Relaxed structures: MgCl2

One point defect at a time was put into MgCl2: Mg vacancy; Cl vacancy; Li interstitial. The perfect cell has 27 atoms. Its lattice was held, and the atoms relaxed.

A neutral Mg vacancy in MgCl2 (P-3m1), 27-atom cell, spin-polarized, relaxed in PBE+D3(BJ):
{"group": "R-3m", "cell": {"a": 10.869, "c": 17.571}, "sites": [["Cl", "18h", 0.1047, 0.5524, 0.5872], ["Cl", "18h", 0.1108, 0.2217, 0.5879], ["Cl", "18h", 0.111, 0.2219, 0.2551], ["Mg", "6c", 0, 0, 0.3338], ["Mg", "18f", 0, 0.3319, 0]]}

A neutral Cl vacancy in MgCl2 (P-3m1), 27-atom cell, spin-polarized, relaxed in PBE+D3(BJ):
{"group": "R3m", "cell": {"a": 10.869, "c": 17.571}, "sites": [["Cl", "3a", 0, 0, 0.302], ["Cl", "3a", 0, 0, 0.6344], ["Cl", "9b", 0.2208, 0.4415, 0.4746], ["Cl", "9b", 0.222, 0.444, 0.1449], ["Cl", "9b", 0.2221, 0.1111, 0.1448], ["Cl", "18c", 0.0038, 0.3371, 0.6339], ["Mg", "9b", 0.1075, 0.2151, 0.8874], ["Mg", "9b", 0.1109, 0.5555, 0.2227], ["Mg", "9b", 0.111, 0.2219, 0.2233]]}

A neutral Li interstitial in MgCl2 (P-3m1), 27-atom cell, relaxed in PBE+D3(BJ):
{"group": "R-3m", "cell": {"a": 10.869, "c": 17.571}, "sites": [["Cl", "18h", 0.1052, 0.5526, 0.4175], ["Cl", "18h", 0.1071, 0.2141, 0.0882], ["Cl", "18h", 0.1099, 0.5549, 0.0883], ["Li", "3a", 0, 0, 0], ["Mg", "3b", 0, 0, 0.5], ["Mg", "6c", 0, 0, 0.1816], ["Mg", "18g", 0, 0.3338, 0.5]]}
